Trigonal BeSnSSe from first principles

This crystal was modelled from BeCdSSe (P3m1; itself made from CdZnSSe by substitution) by replacing Cd by Sn.

Structure relaxed by PBEsol in the program VASP. Relaxed separately: r2SCAN (GPAW).

Computing times, on virtual CPUs of a shared Intel Xeon server
Method | k-points | One run
PBEsol (VASP) | 12×12×6 | not given
r2SCAN (GPAW) | 12×12×6 | 2.2 min on 4 CPUs
One run is the wall time to compute the 4-atom cell from scratch, at fixed geometry with those k-points, plus any analysis of its bands, orbitals and charges, which differs between methods.

The cell's proportions changed by 36% as it relaxed. The formation energy's elemental references include the S8 molecule. A review of the runs doubts the volume per atom and band gap from r2SCAN (GPAW), as this method may have relaxed the cell to another structure than the given one.

data_BeSnSSe
_symmetry_space_group_name_H-M 'P3m1'
_symmetry_Int_Tables_number 156
_cell_length_a 3.584
_cell_length_b 3.584
_cell_length_c 8.473
_cell_angle_alpha 90
_cell_angle_beta 90
_cell_angle_gamma 120
loop_
_atom_site_label
_atom_site_fract_x
_atom_site_fract_y
_atom_site_fract_z
Be1 0.3333 0.6667 0.9948
S1 0 0 0.957
Se1 0.3333 0.6667 0.3006
Sn1 0 0 0.4996

At 0 K, PBEsol finds no imaginary vibration at the zone centre.

Property | Method and value
Band gap (eV) | PBEsol gives 0.95, r2SCAN gives 1.65
Formation energy (eV/atom) | PBEsol gives −0.514
Volume per atom (Å³) | PBEsol gives 23.57, r2SCAN gives 26.61
Highest phonon at Γ (cm⁻¹) | PBEsol gives 578

In PBEsol the gap is indirect; the valence edge is mainly S p and Se p; the conduction edge is mainly Se p and Sn p. The machine-learned potential MACE-MPA-0 has no result, as it relaxes the crystal to another structure.